Relaxed structures from a DFT study of Pt on Zn's site in ZnO (P63mc)

They can include metastable forms and reference structures, such as a clean host or a free molecule. Learned potentials proposed many of the starting structures, and made any amorphous part.

A periodic cell (O70PtZn69, charge +2, atomic moments summing to 1.9 μB), relaxed in r2SCAN:
140
Lattice="9.7064 5.604 -5.2116 3.2355 11.208 5.2116 11.3242 -2.802 5.2116" pbc="T T T"
O 9.728 7.485 -3.49
O 8.1 4.666 -3.227
O 11.323 4.655 -3.219
Zn 8.107 6.548 -2.688
Zn 11.332 6.537 -2.671
Zn 6.468 3.739 -2.609
Zn 9.705 3.726 -2.587
O 16.16 3.73 -0.654
O 8.112 6.551 -0.714
O 11.305 6.55 -0.701
O 9.709 9.316 -0.701
O 1.75 0.822 -0.551
O 6.467 3.739 -0.639
O 9.702 3.749 -0.623
O 12.933 3.742 -0.628
O 19.295 3.666 -0.564
O 14.551 6.536 -0.638
O 12.955 9.346 -0.597
O 11.322 12.132 -0.64
Zn 3.339 1.905 0.048
Zn 6.486 1.877 -0.009
Zn 9.682 1.891 -0.016
Zn 12.966 1.886 0
Zn 4.862 4.674 -0.003
Zn 8.078 4.698 -0.035
Zn 11.318 4.697 -0.022
Zn 14.548 4.675 -0.01
Zn 17.696 4.702 0.037
Zn 6.49 7.448 -0.036
Zn 9.707 7.471 -0.009
Zn 12.921 7.46 -0.032
Zn 16.151 7.479 -0.014
Zn 8.109 10.253 -0.022
Zn 11.305 10.259 -0.031
Zn 14.569 10.278 0.029
Zn 12.937 13.049 -0.015
O 8.079 4.677 1.944
O 6.474 7.457 1.944
O 4.849 -0.928 1.96
O 3.246 1.885 1.996
O 6.47 1.875 1.967
O 9.693 1.871 1.965
O 12.955 1.872 1.978
O 16.183 1.87 1.956
O 1.637 4.668 1.993
O 4.851 4.668 1.967
O 11.328 4.672 1.955
O 14.574 4.672 1.963
O 17.796 4.68 1.985
O 9.706 7.471 1.955
O 12.934 7.456 1.951
O 16.178 7.465 1.965
O 19.398 7.477 1.993
O 8.094 10.274 1.955
O 11.308 10.273 1.951
O 14.569 10.28 2.042
O 17.811 10.279 1.961
O 9.719 13.086 1.962
O 12.938 13.081 1.965
O 16.191 13.086 1.962
Zn 21.033 6.545 2.542
Zn 12.903 9.316 2.545
Zn 4.864 0.931 2.602
Zn 8.075 0.942 2.595
Zn 14.578 0.943 2.601
Zn 11.32 1.062 2.586
Zn 3.257 3.748 2.643
Zn 6.471 3.746 2.594
Zn 16.178 3.729 2.603
Zn 9.697 3.762 2.565
Zn 12.953 3.762 2.586
Zn 4.863 6.53 2.594
Zn 8.089 6.536 2.586
Zn 11.316 6.535 2.598
Zn 14.554 6.538 2.588
Zn 17.785 6.54 2.625
Zn 6.491 9.315 2.564
Zn 9.702 9.333 2.598
Zn 16.226 9.319 2.573
Zn 19.421 9.353 2.616
Zn 8.12 12.137 2.584
Zn 11.324 12.134 2.588
Zn 17.804 12.145 2.593
Zn 14.567 12.195 2.574
Zn 16.194 14.944 2.616
O 9.703 3.755 4.547
O 6.487 9.326 4.547
O 8.079 0.93 4.574
O 14.548 0.926 4.577
O 6.469 3.742 4.583
O 16.179 3.729 4.573
O 12.948 3.751 4.565
O 4.86 6.531 4.583
O 8.096 6.541 4.561
O 11.325 6.538 4.572
O 14.562 6.539 4.567
O 17.803 6.527 4.59
O 3.229 9.331 4.574
O 9.709 9.339 4.572
O 12.928 9.33 4.576
O 16.199 9.328 4.601
O 19.417 9.328 4.584
O 8.106 12.138 4.564
O 11.328 12.142 4.567
O 17.79 12.137 4.572
O 21.02 12.126 4.557
O 14.561 12.165 4.602
O 11.291 1.104 4.655
Zn 14.561 10.273 4.795
Pt 11.374 -0.905 4.891
Zn 8.087 4.685 5.191
Zn 11.322 4.671 5.197
Zn 14.576 4.677 5.203
Zn 16.184 7.439 5.197
Zn 6.484 7.462 5.192
Zn 9.707 7.471 5.198
Zn 12.944 7.451 5.193
Zn 8.09 10.27 5.197
Zn 11.309 10.286 5.194
Zn 17.824 10.282 5.211
Zn 21.035 10.256 5.201
Zn 22.629 12.972 5.248
Zn 19.41 13.07 5.191
Zn 13.024 1.936 5.257
Zn 9.589 1.954 5.26
Zn 4.87 10.128 5.259
O 11.328 4.66 7.171
O 14.566 4.664 7.179
O 9.712 7.474 7.175
O 12.952 7.468 7.176
O 16.175 7.456 7.177
O 11.327 10.283 7.176
O 17.808 10.281 7.19
Zn 12.946 3.743 7.811
Zn 11.317 6.523 7.79
Zn 14.561 6.52 7.806
Zn 9.692 9.339 7.791
Zn 12.847 9.283 7.815
Zn 16.296 9.266 7.803
O 14.584 10.282 8.049

A periodic cell (O70PtZn69, atomic moments summing to 1.8 μB), relaxed in r2SCAN:
140
Lattice="9.7064 5.604 -5.2116 3.2355 11.208 5.2116 11.3242 -2.802 5.2116" pbc="T T T"
O 8.1 4.688 -3.252
O 11.342 4.668 -3.23
O 9.895 7.579 -3.054
Zn 9.718 3.744 -2.609
Zn 6.477 3.752 -2.617
Zn 11.447 6.513 -2.574
Zn 8.164 6.577 -2.629
O 8.113 6.55 -0.658
O 1.594 0.955 -0.592
O 9.714 3.733 -0.634
O 12.937 3.72 -0.63
O 16.138 3.727 -0.646
O 6.487 3.751 -0.643
O 11.365 6.528 -0.596
O 14.577 6.535 -0.632
O 12.96 9.348 -0.62
O 9.721 9.378 -0.594
O 11.335 12.154 -0.632
Zn 3.216 1.884 0.012
Zn 6.469 1.88 -0.017
Zn 9.712 1.866 0.006
Zn 12.937 1.858 0.013
Zn 4.865 4.675 -0.01
Zn 8.107 4.686 -0.016
Zn 11.329 4.659 0.009
Zn 14.538 4.672 -0.002
Zn 17.746 4.667 -0.023
Zn 6.495 7.476 -0.017
Zn 9.738 7.488 -0.041
Zn 12.975 7.483 0.01
Zn 16.192 7.479 -0.019
Zn 8.084 10.281 0.01
Zn 11.354 10.293 0.011
Zn 14.585 10.281 -0.013
Zn 12.963 13.077 -0.018
O 9.716 7.474 1.944
O 4.847 -0.937 1.963
O 9.727 1.849 1.981
O 12.926 1.845 1.99
O 3.306 1.886 1.981
O 6.495 1.878 1.959
O 16.178 1.866 1.96
O 1.673 4.719 1.984
O 4.874 4.68 1.965
O 8.105 4.675 1.961
O 11.328 4.65 1.981
O 14.564 4.652 1.976
O 17.819 4.665 1.96
O 6.485 7.481 1.96
O 12.954 7.464 1.986
O 16.194 7.463 1.959
O 19.423 7.483 1.984
O 8.077 10.284 1.981
O 11.327 10.285 1.987
O 14.568 10.275 1.967
O 17.795 10.277 1.956
O 9.696 13.086 1.976
O 12.947 13.089 1.96
O 16.184 13.07 1.956
Zn 4.901 0.923 2.598
Zn 8.1 0.922 2.579
Zn 11.324 0.886 2.645
Zn 14.564 0.934 2.602
Zn 3.261 3.746 2.613
Zn 6.485 3.742 2.584
Zn 9.705 3.719 2.602
Zn 12.945 3.716 2.608
Zn 16.195 3.729 2.593
Zn 4.868 6.545 2.584
Zn 8.106 6.546 2.583
Zn 11.319 6.525 2.574
Zn 14.581 6.524 2.586
Zn 17.812 6.536 2.603
Zn 21.076 6.652 2.64
Zn 6.458 9.345 2.601
Zn 9.697 9.337 2.574
Zn 12.948 9.339 2.585
Zn 16.188 9.332 2.585
Zn 19.404 9.355 2.606
Zn 14.563 12.148 2.586
Zn 17.792 12.135 2.601
Zn 8.076 12.152 2.607
Zn 11.325 12.164 2.587
Zn 16.189 14.924 2.604
O 9.427 -2.035 4.265
O 9.679 9.33 4.55
O 8.091 0.923 4.56
O 11.335 0.9 4.622
O 14.577 0.941 4.576
O 6.485 3.737 4.564
O 9.709 3.71 4.578
O 12.949 3.716 4.585
O 16.199 3.739 4.568
O 4.867 6.541 4.564
O 8.092 6.538 4.561
O 11.304 6.516 4.55
O 14.582 6.525 4.559
O 17.799 6.542 4.578
O 3.231 9.339 4.559
O 12.935 9.334 4.567
O 16.185 9.331 4.56
O 19.4 9.341 4.582
O 6.451 9.351 4.577
O 14.558 12.148 4.561
O 17.782 12.132 4.579
O 21.007 12.107 4.566
O 8.077 12.155 4.584
O 11.325 12.165 4.56
Zn 12.938 7.438 5.123
Zn 11.294 10.285 5.123
Zn 9.711 1.841 5.216
Zn 12.95 1.84 5.226
Zn 8.102 4.672 5.189
Zn 11.325 4.654 5.199
Zn 14.57 4.659 5.193
Zn 6.482 7.479 5.189
Zn 9.706 7.47 5.199
Zn 16.181 7.475 5.217
Zn 21.026 10.249 5.21
Zn 4.833 10.286 5.214
Zn 8.076 10.28 5.198
Zn 14.571 10.277 5.156
Zn 17.787 10.271 5.225
Zn 22.627 13.026 5.189
Zn 19.405 13.066 5.189
Pt 10.904 -1.18 5.379
O 12.934 7.409 7.095
O 11.267 10.294 7.096
O 14.548 10.266 7.133
O 11.32 4.663 7.176
O 14.583 4.683 7.17
O 9.701 7.466 7.175
O 16.174 7.497 7.192
O 17.769 10.269 7.201
Zn 12.897 9.311 7.552
Zn 12.959 3.779 7.811
Zn 11.319 6.532 7.798
Zn 14.558 6.55 7.79
Zn 9.701 9.334 7.798
Zn 16.137 9.361 7.855

A periodic cell (O70PtZn69, charge -1, atomic moments summing to 0.9 μB), relaxed in r2SCAN:
140
Lattice="9.7064 5.604 -5.2116 3.2355 11.208 5.2116 11.3242 -2.802 5.2116" pbc="T T T"
O 8.085 4.668 -3.266
O 11.344 4.622 -3.208
O 9.71 7.474 -2.946
Zn 11.333 6.529 -2.667
Zn 6.475 3.746 -2.618
Zn 9.69 3.742 -2.611
Zn 8.092 6.541 -2.637
O 14.564 6.519 -0.651
O 12.933 9.335 -0.654
O 11.312 12.155 -0.652
O 6.487 3.737 -0.64
O 9.72 3.735 -0.639
O 12.988 3.724 -0.635
O 16.245 3.754 -0.639
O 8.055 6.519 -0.622
O 11.361 6.504 -0.643
O 9.695 9.389 -0.641
Zn 9.716 7.477 -0.161
Zn 3.269 1.859 0.003
Zn 6.5 1.872 -0.015
Zn 9.733 1.863 -0.031
Zn 12.964 1.856 -0.015
Zn 4.882 4.686 -0.01
Zn 8.109 4.672 -0.006
Zn 11.355 4.654 -0.023
Zn 14.607 4.658 -0.01
Zn 17.907 4.681 -0.03
Zn 6.482 7.489 -0.006
Zn 12.943 7.46 -0.041
Zn 16.156 7.468 -0.028
Zn 8.089 10.309 -0.022
Zn 11.314 10.282 -0.041
Zn 14.546 10.266 -0.038
Zn 12.931 13.06 -0.029
O 9.721 1.861 1.935
O 17.789 4.669 1.947
O 9.719 7.48 1.881
O 12.951 7.461 1.937
O 16.178 7.464 1.948
O 11.319 10.289 1.937
O 14.559 10.275 1.942
O 17.798 10.298 1.939
O 12.934 13.083 1.947
O 16.199 13.067 1.94
O 4.878 -0.945 1.953
O 3.274 1.862 1.976
O 6.49 1.872 1.962
O 12.947 1.864 1.954
O 16.173 1.866 1.974
O 1.63 4.705 1.973
O 4.861 4.675 1.967
O 8.1 4.667 1.968
O 11.337 4.657 1.958
O 14.567 4.664 1.966
O 6.473 7.484 1.969
O 19.381 7.513 2.003
O 8.084 10.292 1.959
O 9.705 13.087 1.964
Zn 11.311 6.541 2.543
Zn 8.12 6.557 2.541
Zn 21.026 6.55 2.547
Zn 9.704 9.328 2.542
Zn 12.925 9.33 2.53
Zn 16.19 9.338 2.541
Zn 14.563 12.157 2.542
Zn 4.881 0.92 2.588
Zn 8.112 0.936 2.58
Zn 11.335 0.877 2.564
Zn 14.548 0.926 2.607
Zn 3.229 3.733 2.576
Zn 6.482 3.74 2.583
Zn 9.722 3.719 2.584
Zn 12.947 3.724 2.597
Zn 16.186 3.735 2.595
Zn 4.862 6.546 2.583
Zn 14.557 6.533 2.582
Zn 17.791 6.522 2.601
Zn 6.463 9.364 2.586
Zn 19.414 9.38 2.602
Zn 11.318 12.144 2.582
Zn 8.081 12.154 2.597
Zn 17.82 12.156 2.584
Zn 16.213 14.925 2.604
O 9.832 -1.794 4.533
O 11.188 1.284 4.537
O 11.34 6.547 4.531
O 8.126 6.554 4.524
O 9.725 9.347 4.531
O 12.924 9.328 4.499
O 16.215 9.348 4.509
O 5.12 11.832 4.528
O 14.585 12.171 4.51
O 8.06 0.941 4.554
O 14.59 0.949 4.585
O 6.466 3.738 4.566
O 16.185 3.749 4.573
O 9.682 3.809 4.556
O 12.961 3.765 4.573
O 4.854 6.532 4.565
O 14.569 6.553 4.557
O 17.799 6.551 4.572
O 3.23 9.314 4.553
O 6.529 9.272 4.556
O 19.427 9.386 4.574
O 8.132 12.143 4.572
O 11.346 12.142 4.557
O 17.835 12.167 4.559
O 21.081 12.192 4.572
Pt 11.875 -0.638 4.728
Zn 14.559 10.274 5.035
Zn 12.946 1.89 5.21
Zn 8.069 4.712 5.172
Zn 11.328 4.682 5.181
Zn 14.573 4.689 5.197
Zn 6.504 7.425 5.174
Zn 9.735 7.488 5.172
Zn 12.947 7.482 5.182
Zn 16.183 7.497 5.178
Zn 8.102 10.27 5.179
Zn 11.337 10.273 5.183
Zn 17.798 10.301 5.192
Zn 21.046 10.322 5.2
Zn 19.451 13.098 5.212
Zn 22.716 13.169 5.181
Zn 9.565 1.969 5.259
Zn 4.877 10.092 5.26
O 14.533 10.262 6.97
O 16.178 7.489 7.144
O 11.326 4.699 7.166
O 14.571 4.684 7.174
O 9.725 7.483 7.153
O 12.952 7.485 7.157
O 11.339 10.277 7.157
O 17.797 10.282 7.16
Zn 12.943 3.765 7.798
Zn 11.341 6.564 7.808
Zn 14.574 6.558 7.79
Zn 9.736 9.343 7.808
Zn 12.99 9.369 7.777
Zn 16.134 9.38 7.769

A periodic cell (O70PtZn69, charge +1, atomic moments summing to 0.9 μB), relaxed in r2SCAN:
140
Lattice="9.7064 5.604 -5.2116 3.2355 11.208 5.2116 11.3242 -2.802 5.2116" pbc="T T T"
O 9.806 7.531 -3.495
O 11.332 4.615 -3.197
O 8.104 4.678 -3.24
Zn 8.166 6.583 -2.752
Zn 11.333 6.515 -2.697
Zn 9.689 3.721 -2.592
Zn 6.473 3.758 -2.617
O 8.109 6.551 -0.755
O 16.185 3.739 -0.651
O 11.301 6.539 -0.715
O 9.696 9.319 -0.713
O 6.45 3.741 -0.643
O 12.945 3.742 -0.62
O 19.359 3.701 -0.57
O 9.694 3.752 -0.628
O 14.534 6.529 -0.647
O 12.933 9.333 -0.631
O 11.306 12.122 -0.646
Zn 8.066 4.706 -0.052
Zn 6.49 7.435 -0.051
Zn 9.698 7.467 -0.05
Zn 3.25 1.836 -0.003
Zn 6.474 1.876 -0.016
Zn 9.679 1.897 -0.024
Zn 12.968 1.886 0.006
Zn 4.823 4.651 -0.002
Zn 11.319 4.692 -0.033
Zn 14.573 4.667 -0.012
Zn 17.776 4.702 0.004
Zn 12.907 7.453 -0.044
Zn 16.119 7.483 -0.007
Zn 8.104 10.257 -0.032
Zn 11.292 10.252 -0.043
Zn 14.541 10.257 0.007
Zn 12.927 13.013 -0.005
O 9.671 1.908 1.944
O 8.063 4.69 1.927
O 11.324 4.681 1.949
O 6.473 7.445 1.927
O 9.707 7.474 1.929
O 12.932 7.461 1.941
O 8.096 10.271 1.95
O 11.309 10.272 1.942
O 4.876 -0.935 1.957
O 3.249 1.866 1.962
O 6.468 1.876 1.959
O 12.96 1.898 1.977
O 16.174 1.867 1.958
O 1.624 4.685 1.964
O 4.839 4.661 1.969
O 14.587 4.677 1.962
O 17.81 4.679 1.971
O 16.17 7.476 1.972
O 19.37 7.506 2.015
O 14.561 10.275 2.024
O 17.81 10.295 1.976
O 9.723 13.097 1.963
O 12.941 13.067 1.973
O 16.203 13.079 1.976
Zn 21.017 6.558 2.518
Zn 12.903 9.318 2.543
Zn 4.861 0.931 2.589
Zn 14.566 0.939 2.605
Zn 8.08 0.954 2.596
Zn 11.301 1.134 2.614
Zn 3.226 3.729 2.595
Zn 6.468 3.745 2.588
Zn 16.197 3.728 2.595
Zn 9.681 3.788 2.57
Zn 12.958 3.78 2.583
Zn 4.86 6.53 2.588
Zn 8.094 6.544 2.577
Zn 11.313 6.542 2.593
Zn 14.549 6.54 2.585
Zn 17.774 6.529 2.619
Zn 6.499 9.298 2.57
Zn 9.703 9.33 2.594
Zn 16.222 9.331 2.571
Zn 19.434 9.376 2.624
Zn 8.13 12.137 2.583
Zn 11.318 12.133 2.586
Zn 14.575 12.185 2.572
Zn 17.831 12.162 2.605
Zn 16.22 14.944 2.623
O 9.668 3.813 4.547
O 6.517 9.269 4.547
O 8.023 0.948 4.568
O 14.511 0.907 4.58
O 11.132 1.206 4.636
O 6.459 3.746 4.579
O 16.172 3.715 4.569
O 12.941 3.756 4.56
O 4.859 6.516 4.578
O 14.559 6.54 4.561
O 17.802 6.519 4.583
O 8.11 6.551 4.551
O 11.337 6.552 4.567
O 3.215 9.271 4.569
O 9.724 9.345 4.567
O 12.942 9.34 4.569
O 16.201 9.329 4.596
O 19.419 9.338 4.591
O 4.983 11.841 4.634
O 8.102 12.133 4.561
O 11.325 12.141 4.562
O 17.798 12.144 4.58
O 21.037 12.144 4.56
O 14.562 12.168 4.597
Pt 11.581 -0.779 4.848
Zn 14.572 10.281 4.827
Zn 12.926 1.904 5.213
Zn 8.057 4.71 5.21
Zn 11.314 4.675 5.191
Zn 14.57 4.67 5.195
Zn 6.489 7.425 5.21
Zn 16.188 7.434 5.187
Zn 9.717 7.479 5.197
Zn 12.951 7.463 5.207
Zn 8.087 10.263 5.191
Zn 11.322 10.287 5.207
Zn 17.824 10.287 5.217
Zn 21.036 10.283 5.199
Zn 22.667 13.038 5.217
Zn 19.426 13.082 5.193
Zn 9.499 2.005 5.279
Zn 4.866 10.027 5.278
O 11.334 4.691 7.17
O 14.566 4.664 7.17
O 16.19 7.427 7.155
O 9.733 7.488 7.175
O 12.983 7.517 7.182
O 11.382 10.288 7.183
O 17.824 10.277 7.189
Zn 12.944 3.746 7.803
Zn 14.571 6.521 7.809
Zn 11.354 6.559 7.795
Zn 16.328 9.227 7.824
Zn 9.738 9.356 7.796
Zn 12.952 9.347 7.871
O 14.7 10.363 7.987

A periodic cell (O70PtZn69, charge +3, atomic moments summing to 1 μB), relaxed in r2SCAN:
140
Lattice="9.7064 5.604 -5.2116 3.2355 11.208 5.2116 11.3242 -2.802 5.2116" pbc="T T T"
O 9.63 7.435 -3.51
O 11.302 4.692 -3.254
O 8.082 4.644 -3.211
Zn 11.298 6.564 -2.68
Zn 6.451 3.723 -2.583
Zn 9.714 3.733 -2.582
Zn 8.05 6.514 -2.641
O 16.127 3.72 -0.656
O 8.104 6.548 -0.681
O 11.302 6.559 -0.71
O 9.712 9.315 -0.707
O 6.493 3.738 -0.619
O 9.715 3.736 -0.618
O 12.919 3.745 -0.642
O 14.566 6.537 -0.63
O 12.957 9.349 -0.574
O 11.324 12.146 -0.629
O 1.702 1.071 -0.533
O 19.21 3.606 -0.546
Zn 6.489 1.873 -0.003
Zn 9.686 1.878 0.005
Zn 12.95 1.891 -0.013
Zn 4.925 4.708 0.031
Zn 8.109 4.69 -0.011
Zn 11.319 4.707 -0.022
Zn 14.518 4.678 0.001
Zn 6.497 7.476 -0.011
Zn 9.709 7.475 -0.001
Zn 12.928 7.457 -0.026
Zn 16.181 7.474 -0.017
Zn 8.113 10.251 -0.02
Zn 11.305 10.268 -0.025
Zn 14.576 10.282 0.045
Zn 12.947 13.072 -0.018
Zn 3.376 1.976 0.065
Zn 17.611 4.71 0.073
O 4.822 -0.914 1.956
O 9.706 1.846 1.994
O 3.231 1.899 2.006
O 6.465 1.873 1.976
O 12.951 1.86 1.973
O 16.19 1.873 1.952
O 1.646 4.653 2.007
O 4.862 4.671 1.993
O 8.086 4.671 1.965
O 11.324 4.664 1.955
O 14.561 4.664 1.972
O 17.77 4.675 2.002
O 12.93 7.446 1.958
O 19.42 7.445 1.962
O 6.468 7.472 1.965
O 9.697 7.468 1.959
O 16.187 7.456 1.964
O 8.081 10.278 1.956
O 11.296 10.275 1.958
O 17.816 10.264 1.961
O 9.701 13.078 1.973
O 12.932 13.091 1.964
O 16.178 13.101 1.959
O 14.563 10.276 2.058
Zn 21.042 6.511 2.536
Zn 12.891 9.309 2.54
Zn 4.853 0.936 2.611
Zn 8.066 0.928 2.595
Zn 11.338 1.022 2.585
Zn 14.587 0.951 2.593
Zn 6.479 3.738 2.614
Zn 9.702 3.749 2.574
Zn 16.157 3.722 2.628
Zn 12.943 3.752 2.593
Zn 4.862 6.537 2.613
Zn 8.082 6.535 2.596
Zn 11.306 6.527 2.594
Zn 14.559 6.536 2.587
Zn 17.797 6.544 2.63
Zn 6.476 9.331 2.574
Zn 9.688 9.331 2.594
Zn 16.227 9.311 2.57
Zn 19.421 9.317 2.601
Zn 8.1 12.135 2.595
Zn 11.323 12.14 2.588
Zn 17.777 12.133 2.585
Zn 14.559 12.199 2.569
Zn 16.161 14.965 2.599
Zn 3.269 3.753 2.676
O 8.129 0.908 4.579
O 14.634 0.975 4.569
O 6.475 3.737 4.596
O 9.723 3.706 4.557
O 12.953 3.737 4.573
O 16.19 3.749 4.593
O 4.857 6.537 4.595
O 8.081 6.535 4.57
O 11.303 6.521 4.567
O 14.563 6.539 4.571
O 17.796 6.544 4.595
O 9.68 9.331 4.567
O 12.904 9.318 4.582
O 16.184 9.327 4.602
O 19.403 9.318 4.573
O 3.232 9.378 4.578
O 6.448 9.371 4.556
O 8.092 12.15 4.574
O 11.327 12.143 4.571
O 17.771 12.129 4.567
O 20.991 12.102 4.555
O 14.552 12.157 4.6
O 11.493 0.959 4.674
Zn 14.539 10.265 4.771
Pt 11.177 -1.003 4.868
Zn 9.693 1.889 5.225
Zn 8.102 4.672 5.19
Zn 11.323 4.664 5.199
Zn 14.576 4.683 5.208
Zn 12.927 7.428 5.172
Zn 6.478 7.483 5.189
Zn 9.694 7.466 5.199
Zn 16.174 7.45 5.218
Zn 21.013 10.231 5.214
Zn 4.857 10.252 5.22
Zn 8.08 10.275 5.198
Zn 11.278 10.283 5.174
Zn 17.814 10.275 5.204
Zn 19.386 13.06 5.186
Zn 13.112 1.941 5.278
Zn 22.592 12.89 5.283
O 11.327 4.631 7.169
O 14.565 4.66 7.186
O 12.918 7.42 7.162
O 9.693 7.464 7.176
O 16.155 7.49 7.208
O 11.269 10.278 7.163
O 17.787 10.286 7.19
Zn 12.752 9.228 7.744
Zn 12.947 3.736 7.825
Zn 11.281 6.488 7.787
Zn 14.544 6.518 7.806
Zn 9.643 9.327 7.788
Zn 16.245 9.32 7.793
O 14.457 10.226 8.028

A periodic cell (O70PtZn69, charge -1, atomic moments summing to 0.9 μB), relaxed in r2SCAN:
140
Lattice="9.7064 5.604 -5.2116 3.2355 11.208 5.2116 11.3242 -2.802 5.2116" pbc="T T T"
O 8.07 4.657 -3.235
O 11.325 4.676 -3.236
O 9.535 7.616 -3.008
Zn 6.455 3.728 -2.613
Zn 9.701 3.754 -2.617
Zn 7.995 6.52 -2.625
Zn 11.322 6.6 -2.646
O 11.311 6.54 -0.662
O 6.477 3.73 -0.632
O 9.7 3.725 -0.634
O 12.909 3.73 -0.634
O 16.127 3.737 -0.645
O 8.061 6.521 -0.623
O 14.56 6.525 -0.617
O 12.937 9.349 -0.621
O 9.699 9.382 -0.576
O 11.319 12.153 -0.628
Zn 9.685 7.482 -0.065
Zn 3.216 1.891 0.047
Zn 6.481 1.864 -0.003
Zn 9.717 1.863 0.012
Zn 12.93 1.867 0.008
Zn 4.867 4.676 -0.008
Zn 8.091 4.663 0
Zn 11.303 4.684 -0.014
Zn 14.529 4.656 -0.007
Zn 17.791 4.657 -0.025
Zn 6.46 7.475 -0.003
Zn 12.931 7.467 -0.042
Zn 16.178 7.467 -0.018
Zn 8.061 10.294 0.008
Zn 11.333 10.294 0.01
Zn 14.563 10.273 -0.024
Zn 12.944 13.076 -0.017
O 9.7 7.477 1.937
O 12.918 7.466 1.939
O 4.859 -0.951 1.966
O 9.741 1.844 1.987
O 12.917 1.837 1.982
O 3.331 1.881 2.049
O 6.512 1.864 1.975
O 16.166 1.864 1.966
O 14.508 4.646 1.97
O 1.629 4.71 2.009
O 4.867 4.68 1.972
O 8.1 4.66 1.978
O 11.309 4.663 1.966
O 17.717 4.672 1.96
O 6.479 7.471 1.971
O 16.156 7.472 1.963
O 19.373 7.531 1.972
O 8.066 10.286 1.984
O 11.314 10.285 1.984
O 14.547 10.284 1.957
O 17.776 10.304 1.954
O 9.688 13.063 1.988
O 12.931 13.088 1.961
O 16.167 13.089 1.957
Zn 4.912 0.906 2.613
Zn 8.119 0.91 2.601
Zn 14.552 0.917 2.596
Zn 6.476 3.73 2.589
Zn 9.707 3.71 2.609
Zn 12.907 3.702 2.616
Zn 16.13 3.727 2.598
Zn 3.241 3.753 2.606
Zn 4.856 6.548 2.586
Zn 8.097 6.536 2.579
Zn 11.302 6.535 2.578
Zn 14.532 6.521 2.553
Zn 17.792 6.531 2.568
Zn 6.451 9.342 2.602
Zn 9.689 9.338 2.581
Zn 12.93 9.329 2.565
Zn 16.168 9.344 2.561
Zn 19.401 9.388 2.582
Zn 8.054 12.15 2.632
Zn 11.319 12.154 2.603
Zn 14.549 12.158 2.576
Zn 17.788 12.172 2.585
Zn 16.174 14.954 2.602
Zn 11.328 0.857 2.668
Zn 21.004 6.678 2.655
O 5.125 11.954 4.226
O 9.553 -1.938 4.508
O 14.533 6.511 4.527
O 17.807 6.528 4.547
O 12.926 9.321 4.537
O 16.173 9.335 4.545
O 14.557 12.149 4.549
O 8.079 0.936 4.574
O 11.331 0.886 4.63
O 14.592 0.947 4.565
O 6.471 3.735 4.571
O 9.71 3.704 4.583
O 12.93 3.695 4.592
O 16.169 3.741 4.577
O 4.853 6.534 4.567
O 8.097 6.528 4.561
O 11.313 6.522 4.555
O 3.231 9.322 4.554
O 6.472 9.313 4.576
O 9.695 9.335 4.561
O 19.416 9.342 4.555
O 11.338 12.143 4.578
O 21.02 12.12 4.584
O 8.095 12.155 4.605
O 17.785 12.168 4.556
Zn 16.161 7.439 5.111
Zn 14.535 10.276 5.136
Zn 17.802 10.293 5.136
Zn 9.722 1.811 5.216
Zn 12.947 1.805 5.241
Zn 8.101 4.662 5.184
Zn 11.321 4.656 5.2
Zn 14.54 4.656 5.196
Zn 6.479 7.457 5.195
Zn 9.709 7.471 5.197
Zn 12.935 7.46 5.182
Zn 4.84 10.258 5.195
Zn 8.076 10.277 5.197
Zn 11.321 10.268 5.184
Zn 21.021 10.273 5.224
Zn 19.42 13.087 5.197
Zn 22.661 13.108 5.195
Pt 11.937 -1.133 5.519
O 16.176 7.407 7.073
O 12.947 7.461 7.143
O 11.32 10.272 7.146
O 14.538 10.265 7.101
O 17.823 10.293 7.098
O 11.324 4.695 7.176
O 14.566 4.674 7.171
O 9.713 7.472 7.17
Zn 16.175 9.314 7.551
Zn 12.944 3.779 7.818
Zn 11.338 6.563 7.825
Zn 14.562 6.551 7.79
Zn 9.725 9.338 7.809
Zn 12.952 9.337 7.825

A periodic cell (O36PtZn35, charge -1, atomic moments summing to 0.9 μB), relaxed in r2SCAN:
72
Lattice="9.7064 0 0 4.8532 8.406 0 0 0 10.4233" pbc="T T T"
Zn 6.498 1.918 0
Zn 4.842 4.677 0.02
Zn 8.006 4.694 0.031
Zn 11.494 4.786 0.054
Zn 13.017 7.425 0.071
O 9.621 1.801 1.955
O 3.221 1.867 1.972
O 6.421 1.866 1.986
O 4.822 4.66 1.994
O 8.034 4.704 2.021
O 11.306 4.66 1.999
O 12.912 7.412 2.029
O 6.443 7.451 1.974
O 9.69 7.47 1.965
Zn 1.564 0.94 2.492
Zn 9.654 3.682 2.493
Zn 4.819 0.921 2.608
Zn 8.025 0.896 2.573
Zn 3.21 3.715 2.617
Zn 6.443 3.721 2.615
Zn 4.848 6.525 2.627
Zn 11.27 6.524 2.63
Zn 8.069 6.566 2.612
O 1.619 0.927 4.499
O 9.696 3.732 4.503
O 4.849 0.924 4.587
O 8.06 0.914 4.556
O 3.234 3.725 4.582
O 6.462 3.724 4.591
O 4.849 6.534 4.595
O 11.307 6.538 4.598
O 8.092 6.552 4.587
Zn 9.7 1.856 5.113
Zn 3.216 1.848 5.197
Zn 6.469 1.855 5.227
Zn 4.848 4.666 5.21
Zn 8.097 4.672 5.173
Zn 11.305 4.653 5.174
Zn 6.47 7.492 5.198
Zn 12.935 7.47 5.221
Zn 9.7 7.475 5.253
O 9.728 1.843 7.072
O 8.089 4.667 7.142
O 11.337 4.671 7.137
O 6.497 1.847 7.2
O 3.247 1.861 7.161
O 4.846 4.666 7.173
O 6.47 7.461 7.16
O 9.705 7.465 7.221
O 12.949 7.473 7.189
Zn 1.607 0.932 7.841
Zn 4.854 0.937 7.841
Zn 3.225 3.724 7.798
Zn 6.476 3.732 7.787
Zn 9.715 3.699 7.752
Zn 4.858 6.532 7.811
Zn 8.072 6.521 7.834
Zn 11.333 6.522 7.83
Zn 8.139 0.936 7.856
O 9.842 4.301 9.644
O 1.74 0.878 9.741
O 6.391 3.773 9.747
O 8.038 0.801 9.837
O 4.886 0.956 9.805
O 3.259 3.739 9.774
O 4.878 6.516 9.785
O 8.075 6.554 9.802
O 11.381 6.622 9.796
Pt 9.252 2.458 10.186
Zn 3.222 1.865 10.404
Zn 6.463 7.518 10.412
Zn 9.711 7.479 10.396
